Relaxed structures: Sn3AsTe2

Films of Sn3AsTe2 with (001) faces were cut to different thicknesses. Each has the bulk's composition, and bare surfaces. Indices refer to the conventional cell of the ordered crystal (Immm). The in-plane lattice was held at the bulk's, and all atoms relaxed.

Sn3AsTe2 (C2/m), relaxed in r2SCAN:
{"group": "C2/m", "cell": {"a": 13.942, "b": 6.102, "c": 4.319, "beta": 108.03}, "sites": [["As", "2d", 0, 0.5, 0.5], ["Sn", "2c", 0, 0, 0.5], ["Sn", "4i", 0.1455, 0.5, 0.1453], ["Te", "4i", 0.1714, 0, 0.1713]]}

Sn3AsTe2 (started in C2/m), relaxed in PBEsol (doubtful: it relaxed to a cell whose proportions differ from the given one's by over 8%):
{"group": "Immm", "cell": {"a": 4.275, "b": 6.048, "c": 13.08}, "sites": [["As", "2c", 0, 0, 0.5], ["Sn", "2b", 0, 0.5, 0.5], ["Sn", "4j", 0, 0.5, 0.146], ["Te", "4i", 0, 0, 0.1731]]}

The (001) surface of Sn3AsTe2 (C2/m), 6.6 Å film, relaxed in r2SCAN:
6
Lattice="4.3184 0 0 0 6.1015 0 0 0 17.5338" pbc="T T F"
Te 2.159 3.051 6.556
Sn 2.159 0 6.906
As 0 0 8.767
Sn 0 3.051 8.767
Sn 2.159 0 10.628
Te 2.159 3.051 10.978

The (001) surface of Sn3AsTe2 (C2/m), 6.6 Å film, relaxed in PBEsol:
6
Lattice="4.2757 0 0 0 6.047 0 0 0 17.5338" pbc="T T F"
Te 2.138 3.024 6.561
Sn 2.138 0 6.921
As 0 0 8.767
Sn 0 3.024 8.767
Sn 2.138 0 10.613
Te 2.138 3.024 10.972

The (001) surface of Sn3AsTe2 (C2/m), 13.1 Å film, relaxed in r2SCAN:
12
Lattice="4.3184 0 0 0 6.1015 0 0 0 24.1022" pbc="T T F"
Te 2.159 3.051 6.267
Sn 2.159 0 6.99
Sn 0 3.051 8.358
As 0 0 8.718
Te 2.159 3.051 10.932
Sn 2.159 0 10.995
Sn 0 3.051 13.107
Te 0 0 13.17
As 2.159 3.051 15.385
Sn 2.159 0 15.744
Sn 0 3.051 17.112
Te 0 0 17.835

The (001) surface of Sn3AsTe2 (C2/m), 13.1 Å film, relaxed in PBEsol:
12
Lattice="4.2757 0 0 0 6.047 0 0 0 24.1022" pbc="T T F"
Te 2.138 3.024 6.355
Sn 2.138 0 7.063
Sn 0 3.024 8.459
As 0 0 8.807
Te 2.138 3.024 10.924
Sn 2.138 0 10.983
Sn 0 3.024 13.119
Te 0 0 13.179
As 2.138 3.024 15.295
Sn 2.138 0 15.643
Sn 0 3.024 17.039
Te 0 0 17.747

The (001) surface of Sn3AsTe2 (C2/m), 19.7 Å film, relaxed in r2SCAN:
18
Lattice="4.3184 0 0 0 6.1015 0 0 0 30.6705" pbc="T T F"
Te 2.159 3.051 6.378
Sn 2.159 0 6.895
Sn 0 3.051 8.519
As 0 0 8.662
Sn 2.159 0 10.771
Te 2.159 3.051 10.94
Te 0 0 13.059
Sn 0 3.051 13.37
Sn 2.159 0 15.335
As 2.159 3.051 15.335
Sn 0 3.051 17.3
Te 0 0 17.612
Te 2.159 3.051 19.731
Sn 2.159 0 19.9
As 0 0 22.009
Sn 0 3.051 22.152
Sn 2.159 0 23.776
Te 2.159 3.051 24.292

The (001) surface of Sn3AsTe2 (C2/m), 19.7 Å film, relaxed in PBEsol:
18
Lattice="4.2757 0 0 0 6.047 0 0 0 30.6705" pbc="T T F"
Te 2.138 3.024 6.478
Sn 2.138 0 6.989
Sn 0 3.024 8.623
As 0 0 8.755
Sn 2.138 0 10.812
Te 2.138 3.024 10.998
Te 0 0 13.074
Sn 0 3.024 13.392
Sn 2.138 0 15.335
As 2.138 3.024 15.335
Sn 0 3.024 17.279
Te 0 0 17.597
Te 2.138 3.024 19.673
Sn 2.138 0 19.858
As 0 0 21.916
Sn 0 3.024 22.047
Sn 2.138 0 23.682
Te 2.138 3.024 24.192
